Cu6Ge (R-3m)

This crystal was derived from Ag6Sn (R-3m) by replacing Ag by Cu, then replacing Sn by Ge.

How was it computed?
Structure relaxed by r2SCAN in the program VASP. Relaxed separately: the machine-learned potential PET-MAD-S 1.6 and SG4 (VASP).

Computing times, on virtual CPUs of a shared AMD EPYC server
Method | k-points | One run
r2SCAN (VASP) | 10×10×10 | 3.6 min on 4 CPUs
SG4 (VASP) | 10×10×10 | 2.8 min on 1 CPU
PET-MAD-S 1.6 | n/a | under 1 s on 1 CPU
One run is the wall time to compute the 7-atom cell from scratch, at fixed geometry with those k-points, plus any analysis of its bands, orbitals and charges, which differs between methods.

SG4 is a GGA for solids, built on the semiclassical atom's expansion to fourth order. The density of states is a broadened average over interpolated bands, and can be 20% or more from the value at the Fermi level itself.

What does the calculation predict?
Formation energy (eV/atom): r2SCAN gives 0.030, PET-MAD-S 1.6 gives 0.045, SG4 gives −0.015
Volume per atom (Å³): r2SCAN gives 12.02, PET-MAD-S 1.6 gives 11.98, SG4 gives 11.92
Density of states at E_F (states/eV per atom): r2SCAN gives 0.27, SG4 gives 0.29

It has no band gap in r2SCAN, and the states at the Fermi level are mainly Cu d and Cu p. The tight-binding model GFN1-xTB disagrees on the volume per atom, giving 14.54 Å³.

What is known of its stability?
At 0 K, PET-MAD-S 1.6 finds almost no stiffness against one strain. In r2SCAN it is unstable against its elements.

Where are the atoms?
The crystal is trigonal (R-3m). Its primitive cell in extended XYZ format, in Å:
7
Lattice="2.0397 3.5329 0 -2.0397 3.5329 0 0 -2.3553 5.8387" pbc="T T T"
Cu 0 0 2.505
Cu 0 4.711 3.333
Cu 0 0 4.996
Cu 0 4.711 0.843
Cu 0 2.355 1.709
Cu 0 2.355 4.13
Ge 0 0 0